Relaxed structures: P2S3

In P2S3, a fraction x of the S atoms was replaced by Se. Every composition used one cell of 20 atoms with 12 of these sites, and the atoms and the lattice relaxed.

P2S3 (P21/c), relaxed in HSE06+D3 (VASP):
{"group": "P2_1/c", "cell": {"a": 4.523, "b": 10.023, "c": 11.48, "beta": 112.73}, "sites": [["P", "4e", 0.1414, 0.6935, 0.2274], ["P", "4e", 0.4327, 0.6859, 0.5197], ["S", "4e", 0.0399, 0.7192, 0.8762], ["S", "4e", 0.2483, 0.6261, 0.6546], ["S", "4e", 0.3111, 0.136, 0.405]]}

P2S3 (P21/c), relaxed in rev-vdW-DF2 (VASP):
{"group": "P2_1/c", "cell": {"a": 4.244, "b": 9.484, "c": 11.619, "beta": 110.89}, "sites": [["P", "4e", 0.1191, 0.6971, 0.2318], ["P", "4e", 0.3977, 0.681, 0.5138], ["S", "4e", 0.0187, 0.2083, 0.6232], ["S", "4e", 0.2078, 0.6072, 0.6522], ["S", "4e", 0.3471, 0.1281, 0.4031]]}

P4SeS5 (P1), relaxed in rev-vdW-DF2 (VASP) (doubtful: it relaxed to a cell whose proportions differ from the given one's by over 8%):
20
Lattice="4.2574 0.0884 0.0019 0.1982 9.5783 0.0269 -4.1194 -0.0554 10.9779" pbc="T T T"
P 1.775 7.924 0.163
Se 2.613 5.964 1.065
S -0.419 2.715 1.34
S 0.414 8.568 1.703
P -0.172 6.704 2.643
P 2.656 1.924 2.927
S 1.917 3.789 3.745
S 2.835 7.662 4.188
S -0.157 1.246 4.395
P 0.566 3.084 5.263
P -0.238 6.556 5.713
S 0.471 8.396 6.578
Se -2.359 1.867 6.829
S -1.615 5.855 7.216
P -2.356 7.712 8.058
P 0.582 2.938 8.483
S -0.106 1.066 9.328
S 0.724 6.9 9.642
S -2.271 3.526 9.949
P -1.499 1.718 10.838

P4SeS5 (P1), relaxed in r2SCAN+D3(BJ) (VASP):
20
Lattice="4.3884 0.0874 0.0041 0.2002 9.6651 0.0149 -4.2402 -0.0676 10.8545" pbc="T T T"
P 1.783 7.963 0.156
Se 2.675 6.057 1.045
S 3.925 2.824 1.339
S 0.418 8.594 1.65
P -0.242 6.776 2.57
P 2.796 1.958 2.925
S 1.996 3.77 3.735
S -1.438 7.634 4.117
S -0.145 1.287 4.341
P 0.637 3.076 5.201
P -0.295 6.639 5.643
S 0.47 8.431 6.499
Se -2.468 1.886 6.761
S -1.682 5.951 7.092
P -2.483 7.755 7.926
P 0.661 2.931 8.42
S -0.093 1.108 9.25
S 0.781 6.955 9.513
S -2.323 3.507 9.839
P -1.489 1.747 10.712

P4Se3S3 (P21), relaxed in rev-vdW-DF2 (VASP) (doubtful: it relaxed to a cell whose proportions differ from the given one's by over 8%):
{"group": "P2_1", "cell": {"a": 4.268, "b": 9.695, "c": 11.198, "beta": 90.52}, "sites": [["P", "2a", 0.1307, 0.825, 0.7405], ["P", "2a", 0.1416, 0.803, 0.015], ["P", "2a", 0.3349, 0.2, 0.4787], ["P", "2a", 0.3383, 0.1812, 0.7647], ["S", "2a", 0.1477, 0.2154, 0.126], ["S", "2a", 0.1827, 0.3676, 0.8505], ["S", "2a", 0.1899, 0.3929, 0.3975], ["Se", "2a", 0.3151, 0.6199, 0.6617], ["Se", "2a", 0.319, 0.5941, 0.0912], ["Se", "2a", 0.3509, 0.8007, 0.3735]]}

P4Se3S3 (P21), relaxed in r2SCAN+D3(BJ) (VASP):
{"group": "P2_1", "cell": {"a": 4.416, "b": 9.806, "c": 11.059, "beta": 90.61}, "sites": [["P", "2a", 0.1273, 0.8215, 0.7396], ["P", "2a", 0.1358, 0.8024, 0.0179], ["P", "2a", 0.3435, 0.2008, 0.4757], ["P", "2a", 0.3444, 0.1839, 0.7659], ["S", "2a", 0.1333, 0.2178, 0.125], ["S", "2a", 0.1769, 0.3642, 0.8497], ["S", "2a", 0.1846, 0.3867, 0.3958], ["Se", "2a", 0.3192, 0.6241, 0.6619], ["Se", "2a", 0.3245, 0.6012, 0.0925], ["Se", "2a", 0.366, 0.7974, 0.3743]]}

P2Se3 (P21/c), relaxed in HSE06+D3 (VASP):
{"group": "P2_1/c", "cell": {"a": 4.589, "b": 10.327, "c": 12.125, "beta": 111.72}, "sites": [["P", "4e", 0.1718, 0.6951, 0.2299], ["P", "4e", 0.454, 0.6818, 0.517], ["Se", "4e", 0.0361, 0.7178, 0.8769], ["Se", "4e", 0.274, 0.6139, 0.6581], ["Se", "4e", 0.2912, 0.1304, 0.4083]]}

P2Se3 (P21/c), relaxed in rev-vdW-DF2 (VASP) (doubtful: it relaxed to a cell whose proportions differ from the given one's by over 8%):
{"group": "P2_1/c", "cell": {"a": 4.271, "b": 9.823, "c": 12.313, "beta": 109.75}, "sites": [["P", "4e", 0.1487, 0.7003, 0.234], ["P", "4e", 0.4147, 0.6751, 0.5115], ["Se", "4e", 0.0281, 0.2045, 0.6224], ["Se", "4e", 0.2228, 0.5926, 0.655], ["Se", "4e", 0.335, 0.1237, 0.4056]]}

P2Se3 (P21/c), relaxed in r2SCAN+D3(BJ) (VASP):
{"group": "P2_1/c", "cell": {"a": 4.43, "b": 9.943, "c": 12.223, "beta": 110.64}, "sites": [["P", "4e", 0.1338, 0.7015, 0.2307], ["P", "4e", 0.4068, 0.6794, 0.5118], ["Se", "4e", 0.0168, 0.2069, 0.6239], ["Se", "4e", 0.2243, 0.5999, 0.6524], ["Se", "4e", 0.3326, 0.1274, 0.4061]]}
